Crystal record: Ag2Au6Sn (Immm)

This crystal was modelled from Ag8Sn (I4/mmm) by replacing 75% of the Ag by Au in an ordered pattern.

r2SCAN: meta-GGA DFT, gave the structure
HSE06: hybrid DFT, relaxed for itself
PBEsol: plane-wave DFT, relaxed for itself
PET-OMAD-S: machine-learned potential, relaxed for itself

Computing times, on virtual CPUs of a shared AMD EPYC server
Method | k-points | One run
r2SCAN | 8×8×8 | 2 min on 1 CPU
PBEsol | 8×8×8 | 94 s on 1 CPU
HSE06 | 8×8×8 | 49 s on 16 CPUs
PET-OMAD-S | n/a | under 1 s on 1 CPU
One run is the wall time to compute the 9-atom cell from scratch, at fixed geometry with those k-points, plus any analysis of its bands, orbitals and charges, which differs between methods.

HSE06 tends to make a metal's bands too wide and its moments too large, so a GGA is often nearer to measurement. The density of states is a broadened average over interpolated bands, and can be 20% or more from the value at the Fermi level itself.

The crystal is orthorhombic (Immm). Its primitive cell in POSCAR format:
Ag2Au6Sn
1.0
-4.4564 4.5193 2.021
4.4564 -4.5193 2.021
4.4564 4.5193 -2.021
Au Ag Sn
6 2 1
Direct
0.3298 0.3324 0.6622
0.6702 0.6676 0.3378
0.3298 0.6676 0.9975
0.6702 0.3324 0.0025
0 0.3362 0.3362
0 0.6638 0.6638
0.3375 0 0.3375
0.6625 0 0.6625
0 0 0

Formation energy (eV/atom): r2SCAN gives −0.037, HSE06 gives −0.048, PBEsol gives −0.057, PET-OMAD-S gives −0.048
Volume per atom (Å³): r2SCAN gives 18.09, HSE06 gives 18.15, PBEsol gives 17.52, PET-OMAD-S gives 17.51
Bulk modulus (GPa): PET-OMAD-S gives 130
Density of states within 0.4 eV of E_F (states/eV per atom): r2SCAN gives 0.27, HSE06 gives 0.23, PBEsol gives 0.30

It has no band gap in r2SCAN. It has none in HSE06 either.

At 0 K, PET-OMAD-S finds no imaginary vibration in a supercell of 72 atoms. Its r2SCAN energy of mixing from Ag8Sn and Au8Sn in the I4/mmm structure is −47 meV/atom.